Orthorhombic TiTa2Co9 from first principles

The starting structure is that of TaCo3 (Pm-3m), with 1/3 of the Ta replaced by Ti in one ordered arrangement.

Method
The geometry is from PBE (VASP, 450 eV cutoff) under symmetry constraints. Values from the machine-learned potential PET-OMat-S follow a separate relaxation.

Computing times, on virtual CPUs of a shared server
Method | k-points | One run
PBE (VASP) | 7×7×9 | 98 s on 16 CPUs
PET-OMat-S | n/a | under 1 s on 1 CPU
One run is the wall time to compute the 12-atom cell from scratch, at fixed geometry with those k-points, plus any analysis of its bands, orbitals and charges, which differs between methods.

The density of states is a broadened average over interpolated bands, and can be 20% or more from the value at the Fermi level itself. The properties listed below are for a state with no moment on Co.

Structure
The crystal is orthorhombic (Cmmm). Its primitive cell in extended XYZ format, in Å:
12
Lattice="2.5551 -7.6657 0 2.5551 7.6657 0 0 0 3.6135" pbc="T T T"
Ti 0 0 0
Co 2.555 0 0
Co 1.262 -1.259 1.807
Co 3.848 -1.259 1.807
Co 2.555 -5.127 0
Co 3.848 1.259 1.807
Co 1.262 1.259 1.807
Co 2.555 5.127 0
Co 1.278 3.833 1.807
Co 1.278 -3.833 1.807
Ta 2.555 -2.544 0
Ta 2.555 2.544 0

Properties
Property | PBE | PET-OMat-S
Formation energy (eV/atom) | −0.244 | −0.251
Volume per atom (Å³) | 11.80 | 11.82
Bulk modulus (GPa) | n/a | 220
Density of states within 0.4 eV of E_F (states/eV per atom) | 1.19 | n/a

It has no band gap in PBE, and the states at the Fermi level are mainly Co d.

Stability
At 0 K, PET-OMat-S finds no imaginary vibration in a supercell of 24 atoms.